Relaxed structures: TlCoF6

In TlCoF6, one Tl atom in 4 was replaced by Ge or Pb. All runs used one cell of 32 atoms, in which the atoms and the lattice relaxed.

TlCoF6 (R-3), spin-polarized, relaxed in r2SCAN+rVV10:
{"group": "R-3", "cell": {"a": 5.016, "c": 14.213}, "sites": [["Co", "3b", 0, 0, 0.5], ["F", "18f", 0.0091, 0.6961, 0.4219], ["Tl", "3a", 0, 0, 0]]}

Ge substituting for Tl in TlCoF6 (R-3), 1 in 4, spin-polarized, relaxed in r2SCAN:
{"group": "R-3", "cell": {"a": 10.139, "c": 14.137}, "sites": [["Co", "3b", 0, 0, 0.5], ["Co", "9d", 0, 0.5, 0.5], ["F", "18f", 0.0021, 0.1562, 0.5795], ["F", "18f", 0.0058, 0.3249, 0.7672], ["F", "18f", 0.0183, 0.8353, 0.7503], ["F", "18f", 0.0248, 0.1574, 0.9261], ["Ge", "3a", 0, 0, 0], ["Tl", "9e", 0, 0.5, 0]]}

Ge substituting for Tl in TlCoF6 (R-3), 1 in 4, spin-polarized, relaxed in PBEsol:
{"group": "R-3", "cell": {"a": 10.286, "c": 14.057}, "sites": [["Co", "3b", 0, 0, 0.5], ["Co", "9d", 0, 0.5, 0.5], ["F", "18f", 0.0002, 0.1519, 0.5792], ["F", "18f", 0.0052, 0.3216, 0.7666], ["F", "18f", 0.019, 0.8315, 0.7505], ["F", "18f", 0.0272, 0.1575, 0.9254], ["Ge", "3a", 0, 0, 0], ["Tl", "9e", 0, 0.5, 0]]}

Ge substituting for Tl in TlCoF6 (R-3), 1 in 4, spin-polarized, relaxed in r2SCAN+rVV10:
{"group": "R-3", "cell": {"a": 9.928, "c": 14.158}, "sites": [["Co", "3b", 0, 0, 0.5], ["Co", "9d", 0, 0.5, 0.5], ["F", "18f", 0.0021, 0.3415, 0.4333], ["F", "18f", 0.0087, 0.162, 0.5797], ["F", "18f", 0.0183, 0.8412, 0.7511], ["F", "18f", 0.0187, 0.1581, 0.9263], ["Ge", "3a", 0, 0, 0], ["Tl", "9e", 0, 0.5, 0]]}

Pb substituting for Tl in TlCoF6 (R-3), 1 in 4, spin-polarized, relaxed in r2SCAN:
{"group": "R-3", "cell": {"a": 10.26, "c": 14.278}, "sites": [["Co", "3a", 0, 0, 0], ["Co", "9e", 0, 0.5, 0], ["F", "18f", 0.0025, 0.354, 0.9237], ["F", "18f", 0.0049, 0.8484, 0.9215], ["F", "18f", 0.0116, 0.1718, 0.4158], ["F", "18f", 0.0132, 0.8306, 0.2543], ["Pb", "3b", 0, 0, 0.5], ["Tl", "9d", 0, 0.5, 0.5]]}

Pb substituting for Tl in TlCoF6 (R-3), 1 in 4, spin-polarized, relaxed in PBEsol:
{"group": "R-3", "cell": {"a": 10.444, "c": 14.169}, "sites": [["Co", "3a", 0, 0, 0], ["Co", "9e", 0, 0.5, 0], ["F", "18f", 0.0069, 0.3558, 0.9213], ["F", "18f", 0.0073, 0.8544, 0.9215], ["F", "18f", 0.0148, 0.8257, 0.256], ["F", "18f", 0.0182, 0.176, 0.413], ["Pb", "3b", 0, 0, 0.5], ["Tl", "9d", 0, 0.5, 0.5]]}

Pb substituting for Tl in TlCoF6 (R-3), 1 in 4, spin-polarized, relaxed in r2SCAN+rVV10:
{"group": "R-3", "cell": {"a": 10.043, "c": 14.285}, "sites": [["Co", "3a", 0, 0, 0], ["Co", "9e", 0, 0.5, 0], ["F", "18f", 0.0022, 0.1578, 0.0785], ["F", "18f", 0.0036, 0.6525, 0.0768], ["F", "18f", 0.0061, 0.1726, 0.4157], ["F", "18f", 0.0147, 0.8374, 0.2543], ["Pb", "3b", 0, 0, 0.5], ["Tl", "9d", 0, 0.5, 0.5]]}
